Relaxed structures: InAlPAs

In InAlPAs, every In atom was replaced by Sb or Bi. Each began in the structure of InAlPAs, and the atoms and the lattice relaxed within its symmetry.

SbAlPAs (Pmm2), unstable to distortion according to a learned potential, relaxed in PBE (VASP):
{"group": "Pmm2", "cell": {"a": 4.0, "b": 4.357, "c": 6.168}, "sites": [["Al", "1a", 0, 0, 0.9904], ["As", "1b", 0, 0.5, 0.2021], ["P", "1c", 0.5, 0, 0.7832], ["Sb", "1d", 0.5, 0.5, 0.5243]]}

BiAlPAs (Pmm2), unstable to distortion according to a learned potential, relaxed in PBE (VASP):
{"group": "Pmm2", "cell": {"a": 4.094, "b": 4.315, "c": 6.358}, "sites": [["Al", "1a", 0, 0, 0.9911], ["As", "1b", 0, 0.5, 0.1972], ["Bi", "1d", 0.5, 0.5, 0.5157], ["P", "1c", 0.5, 0, 0.796]]}

BiAlPAs (Pmm2), held on the lattice of InAlPAs, relaxed in PBE (VASP):
{"group": "Pmm2", "cell": {"a": 4.107, "b": 4.137, "c": 5.846}, "sites": [["Al", "1a", 0, 0, 0.987], ["As", "1b", 0, 0.5, 0.1944], ["Bi", "1d", 0.5, 0.5, 0.5144], ["P", "1c", 0.5, 0, 0.8041]]}
